Relaxed structures: Ge2STe

In Ge2STe, one Ge atom in 18 (site 1 of 2) was replaced by Al, In or Sb. All runs used one cell of 36 atoms, in which the atoms and the lattice relaxed.

Al substituting for Ge (site 1 of 2) in Ge2STe (Cm), 1 in 18, relaxed in PBEsol (GPAW):
36
Lattice="-1.3514 5.9567 -6.3333 -1.3514 -5.9567 -6.3333 -9.4621 0 6.5871" pbc="T T T"
Ge -2.805 0 -12.451
S -4.78 0 -10.994
Te -2.388 -3.968 -7.86
Te -2.36 0 -7.874
Te -2.388 3.968 -7.86
Te -5.985 -2.002 -7.774
Te -5.985 2.002 -7.774
Te -9.611 0 -7.666
Ge -1.369 -1.985 -6.147
Ge -4.997 0 -6.061
Ge -1.369 1.985 -6.147
Ge -5.097 -3.964 -5.982
Ge -8.645 -1.995 -5.961
Ge -8.645 1.995 -5.961
Ge -5.097 3.964 -5.982
S -3.352 -1.987 -4.672
S -3.352 1.987 -4.672
S -6.967 0 -4.561
S -10.614 -2.006 -4.469
S -10.614 2.006 -4.469
Ge -2.536 -3.97 -3.276
Ge -2.482 0 -3.283
Ge -2.536 3.97 -3.276
Ge -6.093 -1.922 -3.193
Ge -6.093 1.922 -3.193
Ge -9.73 0 -3.094
Te -4.649 0 -1.532
Te -8.157 -1.92 -1.34
Te -8.157 1.92 -1.34
Al -7.216 0 0.519
S -5.89 -1.733 1.633
S -5.89 1.733 1.633
S -9.151 0 1.866
Ge -4.833 0 3.15
Ge -8.343 -2.016 3.268
Ge -8.343 2.016 3.268

In substituting for Ge (site 1 of 2) in Ge2STe (Cm), 1 in 18, relaxed in PBEsol (GPAW):
36
Lattice="-1.3471 5.9536 -6.4229 -1.3471 -5.9536 -6.4229 -9.3779 0 6.6615" pbc="T T T"
Ge -2.776 0 -12.651
S -4.74 0 -11.146
Te -2.383 -3.972 -7.978
Te -2.368 0 -7.992
Te -2.383 3.972 -7.978
Te -5.937 -1.997 -7.888
Te -5.937 1.997 -7.888
Te -9.542 0 -7.813
Ge -1.385 -1.97 -6.235
Ge -4.979 0 -6.16
Ge -1.385 1.97 -6.235
Ge -4.965 -3.971 -6.124
Ge -8.593 -1.987 -6.079
Ge -8.593 1.987 -6.079
Ge -4.965 3.971 -6.124
S -3.353 -1.995 -4.72
S -3.353 1.995 -4.72
S -6.963 -3.975 -4.613
S -10.563 -2.011 -4.573
S -6.951 0 -4.643
S -10.563 2.011 -4.573
S -6.963 3.975 -4.613
Ge -2.507 -3.961 -3.325
Ge -6.076 -1.964 -3.25
Ge -2.433 0 -3.337
Ge -6.076 1.964 -3.25
Ge -2.507 3.961 -3.325
Ge -9.665 0 -3.166
Te -8.201 -2.023 -1.462
Te -4.557 0 -1.471
Te -8.201 2.023 -1.462
In -7.117 0 0.432
S -9.347 0 1.933
Ge -4.711 0 3.246
Ge -8.319 -1.989 3.277
Ge -8.319 1.989 3.277

Sb substituting for Ge (site 1 of 2) in Ge2STe (Cm), 1 in 18, relaxed in PBEsol (GPAW):
36
Lattice="-1.3755 5.9546 -6.386 -1.3755 -5.9546 -6.386 -9.5528 0 6.6264" pbc="T T T"
Ge -2.837 0 -12.587
S -4.802 0 -11.064
Te -2.437 -3.986 -7.943
Te -2.416 0 -7.946
Te -2.437 3.986 -7.943
Te -6.027 -1.987 -7.839
Te -9.689 0 -7.767
Te -6.027 1.987 -7.839
Ge -1.471 -1.993 -6.222
Ge -1.471 1.993 -6.222
Ge -5.016 -3.964 -6.113
Ge -5.067 0 -6.113
Ge -5.016 3.964 -6.113
Ge -8.741 -1.967 -6.015
Ge -8.741 1.967 -6.015
S -3.42 -1.997 -4.703
S -3.42 1.997 -4.703
S -6.981 -3.947 -4.59
S -7.028 0 -4.592
S -6.981 3.947 -4.59
S -10.729 -1.989 -4.522
S -10.729 1.989 -4.522
Ge -2.566 -3.961 -3.314
Ge -2.518 0 -3.34
Ge -2.566 3.961 -3.314
Ge -6.185 -1.962 -3.205
Ge -6.185 1.962 -3.205
Ge -9.871 0 -3.149
Te -8.33 -2.033 -1.393
Te -4.706 0 -1.391
Te -8.33 2.033 -1.393
Sb -7.208 0 0.417
S -9.795 0 1.992
Ge -8.578 -1.884 3.155
Ge -4.788 0 3.207
Ge -8.578 1.884 3.155
